Computed properties of InGa4N5 (Cm)

InGa4N5 was derived from InGa4As5 (Cm; itself made from GaAs by substitution) by replacing As by N.

How was it computed?
The geometry is from HSE06 (VASP, 520 eV cutoff) under symmetry constraints. Values from r2SCAN (VASP) and the machine-learned potential MACE-MPA-0 follow a separate relaxation.

Computing times, on virtual CPUs of a shared Intel Xeon server
Method | k-points | One run
HSE06 (VASP) | 4×4×4 | 25 min on 16 CPUs
r2SCAN (VASP) | 7×7×7 | 3.8 min on 4 CPUs
mBJ (VASP) | 7×7×7 | 5.8 min on 2 CPUs
revPBE0 (VASP) | 4×4×4 | 13 min on 16 CPUs
MACE-MPA-0 | n/a | under 1 s on 1 CPU
One run is the wall time to compute the 10-atom cell from scratch, at fixed geometry with those k-points, plus any analysis of its bands, orbitals and charges, which differs between methods. Semilocal runs correct the energies, forces and stresses of HSE06 (VASP) for a coarse k-mesh, and a single run's time leaves them out.

The HSE06 k-mesh is coarse, which can put its gap about 0.1 eV off.

Where are the atoms?
data_InGa4N5
_symmetry_space_group_name_H-M 'Cm'
_symmetry_Int_Tables_number 8
_cell_length_a 10.772
_cell_length_b 3.24
_cell_length_c 7.966
_cell_angle_alpha 90
_cell_angle_beta 119.43
_cell_angle_gamma 90
loop_
_atom_site_label
_atom_site_fract_x
_atom_site_fract_y
_atom_site_fract_z
Ga1 0.9947 0 0.9892
Ga2 0.2035 0 0.8119
Ga3 0.4062 0 0.6049
Ga4 0.7956 0 0.1955
N1 0.9841 0 0.2238
N2 0.1956 0 0.0531
N3 0.3966 0 0.844
N4 0.6059 0 0.6724
N5 0.8166 0 0.4542
In1 0.6012 0 0.401

What is known of its stability?
At 0 K, MACE-MPA-0 finds no imaginary vibration in a supercell of 80 atoms.

What does the calculation predict?
Property | Method and value
Band gap (eV) | HSE06 gives 2.26, r2SCAN gives 1.39
Formation energy (eV/atom) | HSE06 gives −0.439, r2SCAN gives −0.534, MACE-MPA-0 gives −0.391
Volume per atom (Å³) | HSE06 gives 12.11, r2SCAN gives 12.19, MACE-MPA-0 gives 12.42
Bulk modulus (GPa) | MACE-MPA-0 gives 145

In HSE06 the gap is direct; the valence edge is mainly N p; the conduction edge is mainly N s and Ga s. revPBE0 typically makes a semiconductor's gap 0.6 eV too wide. The hybrid revPBE0 in the program VASP disagrees on the band gap, giving 2.95 eV.